Relaxed structures: ScIn2GaO6

In ScIn2GaO6, every Sc atom was replaced by Al, Y or Lu. Each began in the structure of ScIn2GaO6, and the atoms and the lattice relaxed within its symmetry.

ScIn2GaO6 (P-6m2), relaxed in PBE:
{"group": "P-6m2", "cell": {"a": 3.422, "c": 12.407}, "sites": [["Ga", "1c", "1/3", "2/3", 0], ["In", "2g", 0, 0, 0.2416], ["O", "1a", 0, 0, 0], ["O", "1b", 0, 0, 0.5], ["O", "2h", "1/3", "2/3", 0.1588], ["O", "2i", "2/3", "1/3", 0.3278], ["Sc", "1f", "2/3", "1/3", 0.5]]}

LuIn2GaO6 (P-6m2), held on the lattice of ScIn2GaO6, relaxed in PBE:
{"group": "P-6m2", "cell": {"a": 3.422, "c": 12.407}, "sites": [["Ga", "1c", "1/3", "2/3", 0], ["In", "2g", 0, 0, 0.236], ["Lu", "1f", "2/3", "1/3", 0.5], ["O", "1a", 0, 0, 0], ["O", "1b", 0, 0, 0.5], ["O", "2h", "1/3", "2/3", 0.156], ["O", "2i", "2/3", "1/3", 0.3205]]}
